Crystal record: Ti2CoAl5 (C2/m)

The starting structure is that of Al (Fm-3m), with 1/4 of the Al replaced by Ti and 1/8 of the Al replaced by Co in one ordered arrangement.

Our DFT code relaxed the cell in r2SCAN, with our DFT code's soft PAW datasets, plane waves to 500 eV, Gaussian smearing of 0.1 eV. A copy was also relaxed with the hybrid HSE06 (our DFT code) and PBEsol (our DFT code).

Computing times, on virtual CPUs of a shared AMD EPYC server
Method | k-points | One run
r2SCAN (our DFT code) | 9×9×9 | 1.7 min on 1 CPU
PBEsol (our DFT code) | 9×9×9 | 48 s on 1 CPU
LAK (VASP) | 9×9×9 | not given
TM (VASP) | 9×9×9 | not given
HSE06 (our DFT code) | 7×7×7 | 59 s on 4 CPUs
HISS (our DFT code) | 7×7×7 | 62 s on 4 CPUs
One run is the wall time to compute the 8-atom cell from scratch, at fixed geometry with those k-points, plus any analysis of its bands, orbitals and charges, which differs between methods.

The properties listed below are for a state with no moment on Co. HSE06 tends to make a metal's bands too wide and its moments too large, so a GGA is often nearer to measurement. The density of states is a broadened average over interpolated bands, and can be 20% or more from the value at the Fermi level itself.

The crystal is monoclinic (C2/m). Its primitive cell in fractional coordinates:
a, b, c = 5.525, 5.525, 5.468 Å; α, β, γ = 119.64°, 119.64°, 60.84°
Al 0 0 0
Al 0.5 0 0
Al 0.5 0.5 0
Al 0 0.5 0
Al 0.5 0.5 0.5
Ti 0.5 0 0.5
Ti 0 0.5 0.5
Co 0 0 0.5

Property | Method and value
Formation energy (eV/atom) | r2SCAN gives −0.232, HSE06 gives −0.177, PBEsol gives −0.245
Volume per atom (Å³) | r2SCAN gives 14.93, HSE06 gives 14.94, PBEsol gives 14.82
Bulk modulus (GPa) | r2SCAN gives 125, HSE06 gives 123, PBEsol gives 121
Density of states at E_F (states/eV per atom) | r2SCAN gives 0.58, HSE06 gives 0.37, PBEsol gives 0.65
Shear modulus (GPa) | r2SCAN gives 67, HSE06 gives 72, PBEsol gives 62
Debye temperature from elasticity (K) | r2SCAN gives 550, HSE06 gives 566, PBEsol gives 527

It has no band gap in r2SCAN, and the states at the Fermi level are mainly Ti d and Co d. It has none in HSE06 or HISS either. RPA@r2SCAN in the program VASP has no result, as it didn't converge within the allowed steps.

At 0 K, PBEsol finds it unstable, with imaginary vibration at the zone centre (down to 102i cm⁻¹).